Relaxed structures: TiPt3

One point defect at a time was put into strained TiPt3: Pt vacancy (site 1 of 2); Pt vacancy (site 2 of 2). The perfect cell has 32 atoms. Its lattice was held, and the atoms relaxed.

A neutral Pt vacancy (site 1 of 2) in TiPt3 (Cmmm), under -0.5% of biaxial strain in the (110) plane, 32-atom cell, relaxed in PBEsol (VASP):
{"group": "Fmmm", "cell": {"a": 10.971, "b": 11.07, "c": 15.515}, "sites": [["Pt", "4b", 0, 0, 0.5], ["Pt", "8e", 0.25, 0.25, 0], ["Pt", "8f", 0.25, 0.25, 0.25], ["Pt", "8i", 0, 0, 0.2479], ["Pt", "32p", 0.1239, 0.1237, 0.1221], ["Pt", "32p", 0.125, 0.125, 0.3747], ["Ti", "8c", 0, 0.25, 0.25], ["Ti", "8d", 0.25, 0, 0.25], ["Ti", "8g", 0.2431, 0, 0], ["Ti", "8h", 0, 0.2439, 0]]}

A neutral Pt vacancy (site 2 of 2) in TiPt3 (Cmmm), under -0.5% of biaxial strain in the (110) plane, 32-atom cell, relaxed in PBEsol (VASP):
{"group": "C2/m", "cell": {"a": 10.971, "b": 15.515, "c": 7.793, "beta": 134.74}, "sites": [["Pt", "2a", 0, 0, 0], ["Pt", "2b", 0, 0.5, 0], ["Pt", "2c", 0, 0, 0.5], ["Pt", "4e", 0.25, 0.25, 0], ["Pt", "4f", 0.25, 0.25, 0.5], ["Pt", "4g", 0, 0.248, 0], ["Pt", "4h", 0, 0.2515, 0.5], ["Pt", "4i", 0.2467, 0.5, 0.5028], ["Pt", "4i", 0.2474, 0.5, 0.9926], ["Pt", "8j", 0.0001, 0.3765, 0.7464], ["Pt", "8j", 0.0002, 0.1245, 0.2523], ["Ti", "8j", 0.2423, 0.3786, 0.7423], ["Ti", "8j", 0.2493, 0.1257, 0.7492]]}
